Relaxed structures: Sn2GeSi5

In Sn2GeSi5, every Ge atom was replaced by C or Pb. Each began in the structure of Sn2GeSi5, and the atoms and the lattice relaxed within its symmetry.

Sn2CSi5 (Cmm2), relaxed in PBE (CP2K):
{"group": "Cmm2", "cell": {"a": 7.66, "b": 7.827, "c": 5.564}, "sites": [["C", "2a", 0, 0, 0.9689], ["Si", "2b", 0, 0.5, 0.9637], ["Si", "4c", 0.25, 0.25, 0.5342], ["Si", "4d", 0.2191, 0, 0.7726], ["Sn", "4e", 0, 0.2351, 0.2269]]}

Sn2PbSi5 (Cmm2), relaxed in PBE (CP2K):
{"group": "Cmm2", "cell": {"a": 8.311, "b": 8.443, "c": 5.984}, "sites": [["Pb", "2a", 0, 0, 0.0258], ["Si", "2b", 0, 0.5, 0.0264], ["Si", "4c", 0.25, 0.25, 0.4763], ["Si", "4e", 0, 0.2653, 0.2623], ["Sn", "4d", 0.2385, 0.5, 0.7353]]}
